Relaxed structures: BiSbSe2Te

In a sheet of BiSbSe2Te, a fraction x of the Se atoms was replaced by S. Every composition used one cell of 20 atoms with 8 of these sites, and the atoms and the in-plane lattice relaxed.

A sheet of Bi4Sb4Se7STe4, relaxed in PBEsol:
20
Lattice="-4.1204 -7.1368 0 8.2409 0 0 0 0 20.1651" pbc="T T F"
Se 0.007 -4.762 6.467
Se 4.114 -4.762 6.467
Se 6.181 -1.182 6.467
S 2.06 -1.189 6.663
Sb 2.06 -5.947 7.898
Sb -2.06 -5.981 7.956
Sb 0.029 -2.362 7.956
Sb 4.091 -2.362 7.956
Te -2.06 -3.568 9.947
Te 0.006 -7.133 9.97
Te 4.114 -7.133 9.97
Te 2.06 -3.576 9.97
Bi -0.006 -4.754 12.123
Bi 4.126 -4.754 12.123
Bi 2.06 -1.189 12.087
Bi 6.181 -1.196 12.123
Se -2.06 -5.947 13.679
Se 2.06 -5.947 13.679
Se 0 -2.379 13.679
Se 4.121 -2.379 13.679

A sheet of BiSbSeSTe, relaxed in PBEsol:
20
Lattice="-4.0911 -7.0873 0 8.1822 0 0 0 0 20.1021" pbc="T T F"
Se 0 -4.749 6.407
Se 4.091 -4.749 6.407
S 2.046 -1.162 6.61
S 6.137 -1.162 6.61
Sb -2.046 -5.948 7.854
Sb 2.046 -5.948 7.854
Sb 0 -2.323 7.956
Sb 4.091 -2.323 7.956
Te -2.046 -3.554 9.924
Te 2.046 -3.554 9.924
Te 0 -7.075 9.959
Te 4.091 -7.075 9.959
Bi 2.046 -1.208 12.067
Bi 6.137 -1.208 12.067
Bi 0 -4.695 12.151
Bi 4.091 -4.695 12.151
S 0 -2.366 13.499
S 4.091 -2.366 13.499
Se -2.046 -5.901 13.69
Se 2.046 -5.901 13.69

A sheet of Bi2Sb2SeS3Te2, relaxed in PBEsol:
20
Lattice="-4.0697 -7.0529 0 8.1429 -0.002 0 0 0 20.0602" pbc="T T F"
Se 4.07 -4.705 6.362
S 0.007 -4.743 6.565
S 2.06 -1.162 6.573
S 6.076 -1.152 6.565
Sb 1.997 -5.902 7.82
Sb -1.996 -5.901 7.853
Sb 4.071 -2.308 7.853
Sb 0.013 -2.344 7.973
Te 0.007 -7.051 9.937
Te 4.07 -7.044 9.92
Te 2.044 -3.536 9.92
Te 6.098 -3.534 9.906
Bi 2.024 -1.183 12.048
Bi -0.016 -4.683 12.086
Bi 6.116 -1.202 12.086
Bi 4.093 -4.692 12.171
S -2.038 -5.87 13.501
S -0.004 -2.354 13.492
S 4.077 -2.359 13.501
Se 2.035 -5.88 13.69

A sheet of BiSbS2Te, relaxed in PBEsol:
20
Lattice="-4.0504 -7.0155 0 8.1009 0 0 0 0 20.0182" pbc="T T F"
S 0 -4.677 6.528
S 4.05 -4.677 6.528
S 2.025 -1.169 6.528
S 6.076 -1.169 6.528
Sb -2.025 -5.846 7.844
Sb 2.025 -5.846 7.844
Sb 0 -2.339 7.844
Sb 4.05 -2.339 7.844
Te -2.025 -3.508 9.898
Te 2.025 -3.508 9.898
Te 0 0 9.898
Te 4.05 0 9.898
Bi 0 -4.677 12.085
Bi 4.05 -4.677 12.085
Bi 2.025 -1.169 12.085
Bi 6.076 -1.169 12.085
S -2.025 -5.846 13.497
S 2.025 -5.846 13.497
S 0 -2.339 13.497
S 4.05 -2.339 13.497
